Computed properties of AlGaSb2O8 (Cm)

AlGaSb2O8 was modelled from GaNbO4 (C2) by replacing 50% of the Ga by Al in an ordered pattern, then replacing Nb by Sb.

How was it computed?
VASP relaxed the cell in r2SCAN, with PBE PAW potentials (O, Al, Ga_d, Sb), a 520 eV cutoff, Gaussian smearing of 0.02 eV. That geometry also served for the hybrid HSE06 (VASP). A copy was also relaxed with PBEsol (Quantum ESPRESSO).

Computing times, on virtual CPUs of a shared AMD EPYC server
Method | k-points | One run
r2SCAN (VASP) | 7×7×4 | not given
PBEsol (Quantum ESPRESSO) | 7×7×4 | 5.6 min on 8 CPUs
TPSS (VASP) | 7×7×4 | not given
TASK (VASP) | 7×7×4 | not given
HSE06 (VASP) | 4×4×2 | not given
One run is the wall time to compute the 12-atom cell from scratch, at fixed geometry with those k-points, plus any analysis of its bands, orbitals and charges, which differs between methods.

Spin-orbit coupling is left out of the properties listed below, though the crystal holds Sb.

What does the calculation predict?
Band gap (eV): r2SCAN gives 2.52, HSE06 gives 3.63, PBEsol gives 1.70
Formation energy (eV/atom): r2SCAN gives −1.987, PBEsol gives −1.766
Volume per atom (Å³): r2SCAN gives 12.10, PBEsol gives 12.22
Harmonic-mean electron mass (m_e): r2SCAN gives 0.312, PBEsol gives 0.285

In r2SCAN the gap is indirect; the valence edge is mainly O p; the conduction edge is mainly Sb s and O s.

What is known of its stability?
At 0 K, the machine-learned potential MACE-MPA-0 finds no imaginary vibration at the zone centre.

Where are the atoms?
The crystal is monoclinic (Cm). Its primitive cell in POSCAR format:
AlGaSb2O8
1.0
-1.8356 -1.925 -5.8701
-1.8356 1.925 -5.8701
6.4192 0 -0.0174
O Al Ga Sb
8 1 1 2
Direct
0.0675 0.056 0.3785
0.9452 0.9336 0.6191
0.142 0.1305 0.0182
0.8825 0.8709 0.9885
0.642 0.6304 0.7012
0.3633 0.3518 0.3038
0.743 0.7314 0.345
0.263 0.2515 0.6426
0.2036 0.192 0.302
0.8067 0.7951 0.6989
0.1119 0.1004 0.7175
0.8985 0.887 0.2847